Relaxed structures: SiO2

In SiO2, one Si atom in 16 was replaced by C, Cr or Pt. All runs used one cell of 48 atoms, in which the atoms and the lattice relaxed.

SiO2 (P42/mnm), relaxed in r2SCAN+rVV10:
{"group": "P4_2/mnm", "cell": {"a": 4.176, "c": 2.668}, "sites": [["O", "4g", 0.1942, 0.1942, 0.5], ["Si", "2a", 0, 0, 0]]}

C substituting for Si in SiO2 (P42/mnm), 1 in 16, relaxed in HSE06:
48
Lattice="-4.2 -4.203 5.302 4.2 4.203 5.302 -4.2344 4.2373 5.302" pbc="T T T"
O -0.839 0.673 1.11
O 1.259 1.288 2.583
O -0.78 0.82 3.908
Si -2.123 2.146 3.941
Si -4.168 0.06 5.291
Si -0.046 0.057 5.291
O -2.886 1.296 5.291
O -1.261 2.9 5.291
O 2.948 3.014 5.291
Si -0.054 4.183 5.291
O -3.372 -0.75 6.612
O -5.024 0.875 6.619
Si -2.123 2.146 6.642
O 0.835 3.384 6.609
O -0.805 5.011 6.629
O -0.78 0.82 6.675
O -3.317 3.309 6.757
O -5.424 -1.319 7.873
Si -4.177 0.022 7.942
Si -4.148 4.136 7.884
Si 0.023 4.225 7.943
O 1.34 5.47 7.872
O -2.86 1.267 8.013
O 1.259 1.288 7.999
O -5.524 2.931 7.954
O -1.224 2.884 8.012
Si -2.17 6.294 9.189
O -3.365 -0.819 9.276
O -5.005 0.808 9.256
Si -6.326 2.139 9.322
Si -2.197 2.24 9.282
O -3.394 3.467 9.298
O 0.828 3.453 9.272
O -0.824 5.078 9.266
O -0.839 0.673 9.473
C -0.914 0.055 10.593
O -2.945 1.349 10.593
O -7.056 1.406 10.593
O -1.299 2.948 10.593
O -5.447 3.001 10.593
O -2.891 5.57 10.593
Si -6.326 2.139 11.864
Si -2.197 2.24 11.905
O -3.394 3.467 11.889
Si -2.17 6.294 11.998
O -5.524 2.931 13.233
Si -4.148 4.136 13.302
O -3.317 3.309 14.429

C substituting for Si in SiO2 (P42/mnm), 1 in 16, relaxed in PBEsol:
48
Lattice="-4.2111 -4.2167 5.3369 4.2111 4.2167 5.3369 -4.2414 4.2471 5.3369" pbc="T T T"
O -0.845 0.685 1.121
O 1.258 1.292 2.599
O -0.784 0.825 3.935
Si -2.126 2.151 3.968
Si -4.178 0.057 5.326
Si -0.044 0.058 5.326
O -2.894 1.298 5.326
O -1.259 2.907 5.326
O 2.959 3.02 5.326
Si -0.05 4.198 5.326
O -3.377 -0.755 6.655
O -0.784 0.825 6.718
O -5.035 0.877 6.663
Si -2.126 2.151 6.684
O 0.841 3.394 6.651
O -0.808 5.026 6.673
O -3.327 3.32 6.791
O -5.431 -1.326 7.926
Si -4.156 4.143 7.937
O 1.346 5.484 7.924
Si -4.186 0.02 7.994
O -5.534 2.938 8.008
Si 0.025 4.237 7.995
O -2.865 1.267 8.065
O 1.258 1.292 8.054
O -1.22 2.891 8.063
Si -2.172 6.31 9.248
O -3.37 -0.823 9.338
O -5.019 0.81 9.317
Si -2.193 2.239 9.343
O 0.834 3.462 9.334
O -0.824 5.093 9.326
Si -6.341 2.139 9.387
O -3.396 3.474 9.358
O -0.845 0.685 9.532
C -0.914 0.059 10.663
O -2.953 1.349 10.663
O -7.081 1.399 10.663
O -5.455 3.005 10.663
O -1.296 2.958 10.663
O -2.895 5.581 10.663
Si -6.341 2.139 11.94
Si -2.193 2.239 11.984
O -3.396 3.474 11.968
Si -2.172 6.31 12.078
O -5.534 2.938 13.318
Si -4.156 4.143 13.389
O -3.327 3.32 14.535

C substituting for Si in SiO2 (P42/mnm), 1 in 16, relaxed in r2SCAN:
48
Lattice="-4.2026 -4.2077 5.3168 4.2026 4.2077 5.3168 -4.2369 4.242 5.3168" pbc="T T T"
O -0.84 0.679 1.116
O 1.258 1.29 2.591
O -0.784 0.823 3.921
Si -2.124 2.149 3.953
Si -4.171 0.06 5.306
Si -0.047 0.057 5.306
O -2.891 1.298 5.306
O -1.26 2.904 5.306
O 2.954 3.013 5.306
Si -0.054 4.189 5.306
O -3.372 -0.751 6.631
O -5.028 0.876 6.638
O 0.837 3.387 6.627
O -0.807 5.017 6.647
O -0.784 0.823 6.691
Si -2.124 2.149 6.659
O -3.318 3.314 6.773
O -5.425 -1.321 7.895
Si -4.15 4.14 7.905
O 1.34 5.476 7.893
Si -4.179 0.021 7.964
O -2.862 1.268 8.036
O 1.258 1.29 8.022
O -5.527 2.935 7.976
O -1.222 2.887 8.034
Si 0.024 4.229 7.965
Si -2.171 6.301 9.214
O -3.366 -0.82 9.302
O -5.01 0.809 9.282
Si -6.332 2.139 9.35
Si -2.197 2.242 9.307
O -3.395 3.47 9.322
O 0.83 3.456 9.299
O -0.825 5.084 9.291
O -0.84 0.679 9.496
C -0.91 0.057 10.623
O -7.065 1.405 10.623
O -2.948 1.351 10.623
O -5.449 3.003 10.623
O -1.298 2.953 10.623
O -2.893 5.574 10.623
Si -6.332 2.139 11.896
Si -2.197 2.242 11.939
O -3.395 3.47 11.924
Si -2.171 6.301 12.032
O -5.527 2.935 13.27
Si -4.15 4.14 13.341
O -3.318 3.314 14.473

C substituting for Si in SiO2 (P42/mnm), 1 in 16, relaxed in r2SCAN+rVV10:
48
Lattice="-4.1905 -4.1967 5.3168 4.1905 4.1967 5.3168 -4.2233 4.2294 5.3168" pbc="T T T"
O -0.842 0.684 1.118
O 1.251 1.286 2.591
O -0.784 0.822 3.923
Si -2.116 2.141 3.955
Si -4.159 0.056 5.306
Si -0.044 0.057 5.306
O -2.884 1.293 5.306
O -1.254 2.898 5.306
O 2.95 3.006 5.306
Si -0.052 4.18 5.306
O -3.359 -0.752 6.631
O -5.014 0.874 6.638
O 0.838 3.378 6.626
O -0.807 5.005 6.648
O -0.784 0.822 6.69
Si -2.116 2.141 6.658
O -3.308 3.306 6.769
O -5.406 -1.317 7.896
Si -4.138 4.127 7.906
O 1.336 5.459 7.895
Si -4.166 0.02 7.964
O -2.855 1.263 8.034
O 1.251 1.286 8.021
O -5.508 2.928 7.976
O -1.215 2.879 8.033
Si 0.024 4.217 7.965
Si -2.163 6.283 9.214
O -3.353 -0.818 9.303
O -4.998 0.808 9.281
Si -2.185 2.23 9.307
O 0.831 3.445 9.299
O -3.381 3.458 9.321
O -0.824 5.07 9.291
Si -6.314 2.129 9.35
O -0.842 0.684 9.495
C -0.906 0.06 10.623
O -2.943 1.345 10.623
O -7.049 1.394 10.623
O -1.291 2.945 10.623
O -5.431 2.992 10.623
O -2.885 5.556 10.623
Si -6.314 2.129 11.895
Si -2.185 2.23 11.939
O -3.381 3.458 11.924
Si -2.163 6.283 12.032
O -5.508 2.928 13.269
Si -4.138 4.127 13.339
O -3.308 3.306 14.477

Cr substituting for Si in SiO2 (P42/mnm), 1 in 16, spin-polarized, relaxed in HSE06:
{"group": "Fmmm", "cell": {"a": 10.712, "b": 11.848, "c": 11.865}, "sites": [["Cr", "4a", 0, 0, 0], ["O", "8i", 0, 0, 0.1574], ["O", "8i", 0, 0, 0.3483], ["O", "16j", 0.25, 0.25, 0.0975], ["O", "16m", 0, 0.2489, 0.0965], ["O", "16n", 0.2499, 0, 0.1534], ["O", "16o", 0.124, 0.0968, 0.5], ["O", "16o", 0.133, 0.0999, 0], ["O", "32p", 0.1248, 0.1532, 0.2505], ["Si", "4b", 0, 0, 0.5], ["Si", "8c", 0, 0.25, 0.25], ["Si", "8f", 0.25, 0.25, 0.25], ["Si", "8g", 0.248, 0, 0.5], ["Si", "16n", 0.1256, 0, 0.252], ["Si", "16o", 0.1256, 0.2494, 0.5]]}

Cr substituting for Si in SiO2 (P42/mnm), 1 in 16, spin-polarized, relaxed in PBEsol:
{"group": "Fmmm", "cell": {"a": 10.776, "b": 11.888, "c": 11.905}, "sites": [["Cr", "4a", 0, 0, 0], ["O", "8i", 0, 0, 0.1575], ["O", "8i", 0, 0, 0.3485], ["O", "16j", 0.25, 0.25, 0.0976], ["O", "16m", 0, 0.249, 0.0967], ["O", "16n", 0.2498, 0, 0.1533], ["O", "16o", 0.1241, 0.0969, 0.5], ["O", "16o", 0.1329, 0.1001, 0], ["O", "32p", 0.1248, 0.1531, 0.2505], ["Si", "4b", 0, 0, 0.5], ["Si", "8c", 0, 0.25, 0.25], ["Si", "8f", 0.25, 0.25, 0.25], ["Si", "8g", 0.2484, 0, 0.5], ["Si", "16n", 0.1255, 0, 0.252], ["Si", "16o", 0.1255, 0.2493, 0.5]]}

Cr substituting for Si in SiO2 (P42/mnm), 1 in 16, spin-polarized, relaxed in r2SCAN:
{"group": "Fmmm", "cell": {"a": 10.744, "b": 11.863, "c": 11.885}, "sites": [["Cr", "4a", 0, 0, 0], ["O", "8i", 0, 0, 0.1579], ["O", "8i", 0, 0, 0.3486], ["O", "16j", 0.25, 0.25, 0.0976], ["O", "16m", 0, 0.2488, 0.0966], ["O", "16n", 0.2499, 0, 0.1534], ["O", "16o", 0.124, 0.0969, 0.5], ["O", "16o", 0.1335, 0.1002, 0], ["O", "32p", 0.1248, 0.1531, 0.2505], ["Si", "4b", 0, 0, 0.5], ["Si", "8c", 0, 0.25, 0.25], ["Si", "8f", 0.25, 0.25, 0.25], ["Si", "8g", 0.2481, 0, 0.5], ["Si", "16n", 0.1256, 0, 0.2521], ["Si", "16o", 0.1256, 0.2494, 0.5]]}

Cr substituting for Si in SiO2 (P42/mnm), 1 in 16, spin-polarized, relaxed in r2SCAN+rVV10:
{"group": "Fmmm", "cell": {"a": 10.741, "b": 11.838, "c": 11.858}, "sites": [["Cr", "4a", 0, 0, 0], ["O", "8i", 0, 0, 0.1578], ["O", "8i", 0, 0, 0.3488], ["O", "16j", 0.25, 0.25, 0.0978], ["O", "16m", 0, 0.2488, 0.0968], ["O", "16n", 0.2499, 0, 0.1532], ["O", "16o", 0.124, 0.0971, 0.5], ["O", "16o", 0.1335, 0.1004, 0], ["O", "32p", 0.1248, 0.1529, 0.2505], ["Si", "4b", 0, 0, 0.5], ["Si", "8c", 0, 0.25, 0.25], ["Si", "8f", 0.25, 0.25, 0.25], ["Si", "8g", 0.2481, 0, 0.5], ["Si", "16n", 0.1256, 0, 0.2521], ["Si", "16o", 0.1256, 0.2493, 0.5]]}

Pt substituting for Si in SiO2 (P42/mnm), 1 in 16, relaxed in HSE06:
{"group": "Fmmm", "cell": {"a": 10.775, "b": 11.875, "c": 11.912}, "sites": [["O", "8i", 0, 0, 0.1626], ["O", "8i", 0, 0, 0.3494], ["O", "16j", 0.25, 0.25, 0.0975], ["O", "16m", 0, 0.2472, 0.096], ["O", "16n", 0.2498, 0, 0.3463], ["O", "16o", 0.1228, 0.0969, 0.5], ["O", "16o", 0.14, 0.1015, 0], ["O", "32p", 0.125, 0.1535, 0.2514], ["Pt", "4a", 0, 0, 0], ["Si", "4b", 0, 0, 0.5], ["Si", "8c", 0, 0.25, 0.25], ["Si", "8f", 0.25, 0.25, 0.25], ["Si", "8g", 0.2447, 0, 0.5], ["Si", "16n", 0.1261, 0, 0.2533], ["Si", "16o", 0.126, 0.2493, 0.5]]}

Pt substituting for Si in SiO2 (P42/mnm), 1 in 16, relaxed in PBEsol:
{"group": "Fmmm", "cell": {"a": 10.843, "b": 11.916, "c": 11.951}, "sites": [["O", "8i", 0, 0, 0.1626], ["O", "8i", 0, 0, 0.3493], ["O", "16j", 0.25, 0.25, 0.0976], ["O", "16m", 0, 0.2472, 0.0961], ["O", "16n", 0.2498, 0, 0.3464], ["O", "16o", 0.1228, 0.097, 0.5], ["O", "16o", 0.1401, 0.1017, 0], ["O", "32p", 0.125, 0.1534, 0.2514], ["Pt", "4a", 0, 0, 0], ["Si", "4b", 0, 0, 0.5], ["Si", "8c", 0, 0.25, 0.25], ["Si", "8f", 0.25, 0.25, 0.25], ["Si", "8g", 0.2448, 0, 0.5], ["Si", "16n", 0.1262, 0, 0.2532], ["Si", "16o", 0.1259, 0.2492, 0.5]]}

Pt substituting for Si in SiO2 (P42/mnm), 1 in 16, relaxed in r2SCAN:
{"group": "Fmmm", "cell": {"a": 10.808, "b": 11.891, "c": 11.931}, "sites": [["O", "8i", 0, 0, 0.163], ["O", "8i", 0, 0, 0.3496], ["O", "16j", 0.25, 0.25, 0.0976], ["O", "16m", 0, 0.2471, 0.0961], ["O", "16n", 0.2498, 0, 0.3463], ["O", "16o", 0.1228, 0.097, 0.5], ["O", "16o", 0.1405, 0.1018, 0], ["O", "32p", 0.125, 0.1534, 0.2514], ["Pt", "4a", 0, 0, 0], ["Si", "4b", 0, 0, 0.5], ["Si", "8c", 0, 0.25, 0.25], ["Si", "8f", 0.25, 0.25, 0.25], ["Si", "8g", 0.2447, 0, 0.5], ["Si", "16n", 0.1261, 0, 0.2534], ["Si", "16o", 0.126, 0.2492, 0.5]]}

Pt substituting for Si in SiO2 (P42/mnm), 1 in 16, relaxed in r2SCAN+rVV10:
{"group": "Fmmm", "cell": {"a": 10.805, "b": 11.864, "c": 11.904}, "sites": [["O", "8i", 0, 0, 0.163], ["O", "8i", 0, 0, 0.3498], ["O", "16j", 0.25, 0.25, 0.0978], ["O", "16m", 0, 0.247, 0.0962], ["O", "16n", 0.2498, 0, 0.3465], ["O", "16o", 0.1228, 0.0972, 0.5], ["O", "16o", 0.1404, 0.1019, 0], ["O", "32p", 0.125, 0.1532, 0.2515], ["Pt", "4a", 0, 0, 0], ["Si", "4b", 0, 0, 0.5], ["Si", "8c", 0, 0.25, 0.25], ["Si", "8f", 0.25, 0.25, 0.25], ["Si", "8g", 0.2447, 0, 0.5], ["Si", "16n", 0.1261, 0, 0.2534], ["Si", "16o", 0.126, 0.2492, 0.5]]}
